Relaxed structures: NiRh3Co4

A uniaxial stress strained NiRh3Co4 along [110]. Positive strain is tensile. The atoms and the rest of the lattice relaxed, so that the only stress is the imposed one.

NiRh3Co4 (P4mm), spin-polarized, relaxed in PBEsol (VASP):
{"group": "P4mm", "cell": {"a": 2.593, "c": 13.881}, "sites": [["Co", "1a", 0, 0, 0.5038], ["Co", "1a", 0, 0, 0.7329], ["Co", "1b", 0.5, 0.5, 0.3891], ["Co", "1b", 0.5, 0.5, 0.6186], ["Ni", "1b", 0.5, 0.5, 0.1307], ["Rh", "1a", 0, 0, 0.0016], ["Rh", "1a", 0, 0, 0.2602], ["Rh", "1b", 0.5, 0.5, 0.863]]}

NiRh3Co4 (P4mm), -0.75% uniaxial strain along [110], spin-polarized, relaxed in PBEsol (VASP):
{"group": "Cmm2", "cell": {"a": 3.64, "b": 3.673, "c": 13.935}, "sites": [["Co", "2a", 0, 0, 0.2669], ["Co", "2a", 0, 0, 0.4962], ["Co", "2b", 0, 0.5, 0.3813], ["Co", "2b", 0, 0.5, 0.611], ["Ni", "2b", 0, 0.5, 0.8693], ["Rh", "2a", 0, 0, 0.7399], ["Rh", "2a", 0, 0, 0.9985], ["Rh", "2b", 0, 0.5, 0.1369]]}

NiRh3Co4 (P4mm), -1.5% uniaxial strain along [110], spin-polarized, relaxed in PBEsol (VASP):
{"group": "Cmm2", "cell": {"a": 3.612, "b": 3.679, "c": 13.99}, "sites": [["Co", "2a", 0, 0, 0.2667], ["Co", "2a", 0, 0, 0.4963], ["Co", "2b", 0, 0.5, 0.3812], ["Co", "2b", 0, 0.5, 0.6112], ["Ni", "2b", 0, 0.5, 0.8693], ["Rh", "2a", 0, 0, 0.74], ["Rh", "2a", 0, 0, 0.9985], ["Rh", "2b", 0, 0.5, 0.1368]]}

NiRh3Co4 (P4mm), -2.25% uniaxial strain along [110], spin-polarized, relaxed in PBEsol (VASP):
{"group": "Cmm2", "cell": {"a": 3.585, "b": 3.686, "c": 14.045}, "sites": [["Co", "2a", 0, 0, 0.2666], ["Co", "2a", 0, 0, 0.4963], ["Co", "2b", 0, 0.5, 0.3811], ["Co", "2b", 0, 0.5, 0.6113], ["Ni", "2b", 0, 0.5, 0.8694], ["Rh", "2a", 0, 0, 0.74], ["Rh", "2a", 0, 0, 0.9986], ["Rh", "2b", 0, 0.5, 0.1367]]}

NiRh3Co4 (P4mm), -2.25% uniaxial strain along [110], other dimensions held, spin-polarized, relaxed in PBEsol (VASP):
{"group": "Cmm2", "cell": {"a": 3.585, "b": 3.667, "c": 13.881}, "sites": [["Co", "2a", 0, 0, 0.267], ["Co", "2a", 0, 0, 0.4963], ["Co", "2b", 0, 0.5, 0.3813], ["Co", "2b", 0, 0.5, 0.611], ["Ni", "2b", 0, 0.5, 0.8692], ["Rh", "2a", 0, 0, 0.7398], ["Rh", "2a", 0, 0, 0.9983], ["Rh", "2b", 0, 0.5, 0.1371]]}
